Relaxed structures: PtCuAl4

Films of PtCuAl4 with (100) faces were cut to different thicknesses. Each has the bulk's composition, and bare surfaces. The in-plane lattice was held at the bulk's, and all atoms relaxed.

The (100) surface of PtCuAl4 (I422), 6.1 Å film, relaxed in PBEsol (GPAW):
12
Lattice="6.097 0 0 0 4.9462 0 0 0 17.9522" pbc="T T F"
Al 5.072 0.953 6.561
Al 1.025 3.993 6.561
Cu 3.049 2.473 7.283
Pt 3.049 0 7.638
Al 1.006 1.324 8.319
Al 5.091 3.622 8.319
Al 4.054 1.149 9.633
Al 2.043 3.797 9.633
Pt 0 2.473 10.314
Cu 0 0 10.669
Al 2.023 1.52 11.391
Al 4.074 3.427 11.391

The (100) surface of PtCuAl4 (I422), 9.1 Å film, relaxed in PBEsol (GPAW):
18
Lattice="6.097 0 0 0 4.9462 0 0 0 20.9961" pbc="T T F"
Al 5.085 1.039 6.703
Al 1.012 3.907 6.703
Cu 3.049 2.473 7.427
Pt 3.049 0 7.63
Al 1.019 1.308 8.412
Al 5.078 3.639 8.412
Al 4.026 1.243 9.599
Al 2.071 3.703 9.599
Cu 0 0 10.498
Pt 0 2.473 10.498
Al 2.071 1.243 11.397
Al 4.026 3.703 11.397
Al 5.078 1.308 12.584
Al 1.019 3.639 12.584
Pt 3.049 0 13.366
Cu 3.049 2.473 13.57
Al 1.012 1.039 14.293
Al 5.085 3.907 14.293

The (100) surface of PtCuAl4 (I422), 12.2 Å film, relaxed in PBEsol (GPAW):
24
Lattice="6.097 0 0 0 4.9462 0 0 0 24.04" pbc="T T F"
Al 5.102 1.024 6.672
Al 0.995 3.922 6.672
Cu 3.049 2.473 7.41
Pt 3.049 0 7.585
Al 1.018 1.3 8.425
Al 5.079 3.646 8.425
Al 4.022 1.23 9.577
Al 2.075 3.716 9.577
Cu 0 0 10.539
Pt 0 2.473 10.514
Al 2.075 1.213 11.438
Al 4.022 3.733 11.438
Al 5.124 1.26 12.602
Al 0.973 3.686 12.602
Pt 3.049 0 13.526
Cu 3.049 2.473 13.501
Al 0.974 1.243 14.463
Al 5.123 3.703 14.463
Al 4.067 1.173 15.615
Al 2.03 3.773 15.615
Pt 0 2.473 16.455
Cu 0 0 16.63
Al 2.054 1.449 17.368
Al 4.043 3.497 17.368
